Relaxed structures: GaP

In GaP, a fraction x of the Ga atoms was replaced by In. Every composition used one cell of 12 atoms with 6 of these sites, and the atoms and the lattice relaxed.

InGaP2 (Cm), relaxed in PBE (VASP):
{"group": "Cm", "cell": {"a": 6.999, "b": 12.126, "c": 6.638, "beta": 90.01}, "sites": [["Ga", "2a", 0.1728, 0.5, 0.4991], ["Ga", "4b", 0.3302, 0.3361, 0.9997], ["In", "2a", 0.3385, 0, 0.0003], ["In", "4b", 0.1641, 0.1696, 0.501], ["P", "2a", 0.1855, 0.5, 0.8626], ["P", "2a", 0.3517, 0, 0.3874], ["P", "4b", 0.1566, 0.1761, 0.8885], ["P", "4b", 0.3248, 0.3426, 0.3611]]}
